Relaxed structures: In4Se3S

In In4Se3S, one Se atom in 12 (site 1 of 3) was replaced by As, I or Bi. All runs used one cell of 32 atoms, in which the atoms and the lattice relaxed.

As substituting for Se (site 1 of 3) in In4Se3S (P3m1), 1 in 12, spin-polarized, relaxed in PBE+D3(BJ):
{"group": "P3m1", "cell": {"a": 8.048, "c": 16.149}, "sites": [["As", "1a", 0, 0, 0.8285], ["In", "1b", "1/3", "2/3", 0.0885], ["In", "1b", "1/3", "2/3", 0.9157], ["In", "1c", "2/3", "1/3", 0.4094], ["In", "1c", "2/3", "1/3", 0.583], ["In", "3d", 0.1668, 0.3336, 0.4094], ["In", "3d", 0.1671, 0.3341, 0.5826], ["In", "3d", 0.3175, 0.1588, 0.9128], ["In", "3d", 0.3341, 0.1671, 0.0862], ["S", "1b", "1/3", "2/3", 0.3413], ["S", "3d", 0.3331, 0.1666, 0.3417], ["Se", "1a", 0, 0, 0.1661], ["Se", "1b", "1/3", "2/3", 0.6624], ["Se", "3d", 0.3322, 0.1661, 0.662], ["Se", "3d", 0.5004, 0.0009, 0.1673], ["Se", "3d", 0.5009, 0.0018, 0.8397]]}

I substituting for Se (site 1 of 3) in In4Se3S (P3m1), 1 in 12, spin-polarized, relaxed in PBE+D3(BJ):
{"group": "P3m1", "cell": {"a": 8.048, "c": 16.565}, "sites": [["I", "1a", 0, 0, 0.831], ["In", "1b", "1/3", "2/3", 0.0871], ["In", "1b", "1/3", "2/3", 0.9181], ["In", "1c", "2/3", "1/3", 0.4071], ["In", "1c", "2/3", "1/3", 0.5758], ["In", "3d", 0.1668, 0.3337, 0.4081], ["In", "3d", 0.1671, 0.3343, 0.5774], ["In", "3d", 0.3354, 0.1677, 0.0934], ["In", "3d", 0.3655, 0.1827, 0.9242], ["S", "1b", "1/3", "2/3", 0.3413], ["S", "3d", 0.3331, 0.1665, 0.3414], ["Se", "1a", 0, 0, 0.1685], ["Se", "1b", "1/3", "2/3", 0.6568], ["Se", "3d", 0.0042, 0.5021, 0.8368], ["Se", "3d", 0.0062, 0.5031, 0.1688], ["Se", "3d", 0.3351, 0.1675, 0.6548]]}

Bi substituting for Se (site 1 of 3) in In4Se3S (P3m1), 1 in 12, spin-polarized, relaxed in PBE+D3(BJ):
{"group": "P3m1", "cell": {"a": 8.007, "c": 16.637}, "sites": [["Bi", "1a", 0, 0, 0.811], ["In", "1b", "1/3", "2/3", 0.0893], ["In", "1b", "1/3", "2/3", 0.9211], ["In", "1c", "2/3", "1/3", 0.4055], ["In", "1c", "2/3", "1/3", 0.573], ["In", "3d", 0.1667, 0.3335, 0.4088], ["In", "3d", 0.1675, 0.3351, 0.5771], ["In", "3d", 0.3227, 0.1613, 0.9236], ["In", "3d", 0.3347, 0.1674, 0.0911], ["S", "1b", "1/3", "2/3", 0.3422], ["S", "3d", 0.3313, 0.1657, 0.3413], ["Se", "1a", 0, 0, 0.1688], ["Se", "1b", "1/3", "2/3", 0.6569], ["Se", "3d", 0.0019, 0.501, 0.1692], ["Se", "3d", 0.3368, 0.1684, 0.654], ["Se", "3d", 0.5014, 0.0029, 0.8455]]}
